Tetragonal KNaCdSe2 from first principles

This crystal was derived from RbNaCdTe2 (I-4m2) by replacing Rb by K, then replacing Te by Se.

Our DFT code relaxed the cell in r2SCAN, with our DFT code's soft PAW datasets, plane waves to 500 eV, Gaussian smearing of 0.02 eV. That geometry also served for the hybrid HSE06 (our DFT code) and the hybrid DD-r2SCANH+SOC (our DFT code). A copy was also relaxed with PBEsol (VASP).

Computing times, on virtual CPUs of a shared AMD EPYC server
Method | k-points | One run
r2SCAN (our DFT code) | 5×5×5 | 40 s on 1 CPU
PBEsol (VASP) | 5×5×5 | not given
r2SCAN+D3(BJ) (our DFT code) | 5×5×5 | 18 s on 1 CPU
SCAN+rVV10 (VASP) | 5×5×5 | not given
HSE06 (our DFT code) | 4×4×4 | 91 s on 1 CPU
DD-r2SCANH+SOC (our DFT code) | 3×3×3 | 3.1 min on 2 CPUs
One run is the wall time to compute the 5-atom cell from scratch, at fixed geometry with those k-points, plus any analysis of its bands, orbitals and charges, which differs between methods. One run of DD-r2SCANH+SOC (our DFT code) leaves out the run for its permittivity. Semilocal runs correct the energies, forces and stresses of HSE06 (our DFT code) for a coarse k-mesh, and a single run's time leaves them out.

A machine-learned potential finds that this structure, once disturbed, distorts and gains at least 5 meV per atom. DD-r2SCANH is a dielectric-dependent global hybrid on r2SCAN, whose share of exact exchange is 1/ε∞. By the cell's electronic permittivity in r2SCAN, 1/ε∞ is 21.1%. The HSE06 k-mesh is coarse, which can put its gap about 0.05 eV off.

data_KNaCdSe2
_symmetry_space_group_name_H-M 'I-4m2'
_symmetry_Int_Tables_number 119
_cell_length_a 4.459
_cell_length_b 4.459
_cell_length_c 14.256
_cell_angle_alpha 90
_cell_angle_beta 90
_cell_angle_gamma 90
loop_
_atom_site_label
_atom_site_fract_x
_atom_site_fract_y
_atom_site_fract_z
Na1 0.5 0 0.25
K1 0 0 0
Cd1 0 0.5 0.25
Se1 0 0 0.3633

At 0 K, r2SCAN finds no imaginary vibration at the zone centre, though PBEsol in our DFT code finds almost no stiffness against one strain.

Band gap (eV): r2SCAN gives 1.55, HSE06 gives 1.92, PBEsol gives 0.94, DD-r2SCANH+SOC gives 2.58
Formation energy (eV/atom): r2SCAN gives −1.092, PBEsol gives −0.881
Volume per atom (Å³): r2SCAN gives 28.35, PBEsol gives 27.45
Bulk modulus (GPa): PBEsol gives 22
Harmonic-mean electron mass (m_e): r2SCAN gives 0.207, HSE06 gives 0.204, PBEsol gives 0.156
Harmonic-mean hole mass (m_e): r2SCAN gives 0.58, HSE06 gives 0.57, PBEsol gives 0.36
Long-wavelength refractive index: r2SCAN gives 2.18
Shear modulus (GPa): PBEsol gives 5

In r2SCAN the gap is direct; the valence edge is mainly Se p; the conduction edge is mainly K s, Cd s and Se s.